Relaxed structures: Zr2Nb

Films of Zr2Nb were cut with (001) or (100) faces. Each has the bulk's composition, and bare surfaces. The in-plane lattice was held at the bulk's, and all atoms relaxed.

The (001) surface of Zr2Nb (P4/nmm), 11.3 Å film, relaxed in r2SCAN:
6
Lattice="3.3458 0 0 0 3.3458 0 0 0 22.2515" pbc="T T F"
Zr 1.673 0 6.59
Zr 0 1.673 8.528
Nb 1.673 0 10.406
Nb 0 1.673 11.845
Zr 1.673 0 13.723
Zr 0 1.673 15.661

The (001) surface of Zr2Nb (P4/nmm), 11.3 Å film, relaxed in PBEsol:
6
Lattice="3.308 0 0 0 3.308 0 0 0 22.2515" pbc="T T F"
Zr 1.654 0 6.651
Zr 0 1.654 8.559
Nb 1.654 0 10.395
Nb 0 1.654 11.857
Zr 1.654 0 13.693
Zr 0 1.654 15.601

The (100) surface of Zr2Nb (P4/nmm), 8.3 Å film, relaxed in r2SCAN:
15
Lattice="3.3458 0 0 0 11.5487 0 0 0 19.6159" pbc="T T F"
Zr 0 3.08 6.543
Zr 0 10.659 6.623
Nb 0 6.438 6.689
Nb 1.673 4.974 8.067
Zr 1.673 8.396 8.084
Zr 1.673 1.08 8.24
Zr 0 3.251 9.808
Nb 0 6.546 9.808
Zr 0 10.426 9.808
Zr 1.673 1.08 11.376
Nb 1.673 4.974 11.549
Zr 1.673 8.396 11.532
Nb 0 6.438 12.927
Zr 0 10.659 12.992
Zr 0 3.08 13.073

The (100) surface of Zr2Nb (P4/nmm), 8.3 Å film, relaxed in PBEsol:
15
Lattice="3.308 0 0 0 11.3036 0 0 0 19.6159" pbc="T T F"
Zr 0 3.02 6.577
Zr 0 10.435 6.638
Nb 0 6.308 6.707
Nb 1.654 4.857 8.108
Zr 1.654 8.234 8.07
Zr 1.654 1.041 8.24
Zr 0 3.145 9.808
Nb 0 6.45 9.808
Zr 0 10.197 9.808
Zr 1.654 1.041 11.376
Nb 1.654 4.857 11.508
Zr 1.654 8.234 11.546
Nb 0 6.308 12.909
Zr 0 3.02 13.039
Zr 0 10.435 12.978
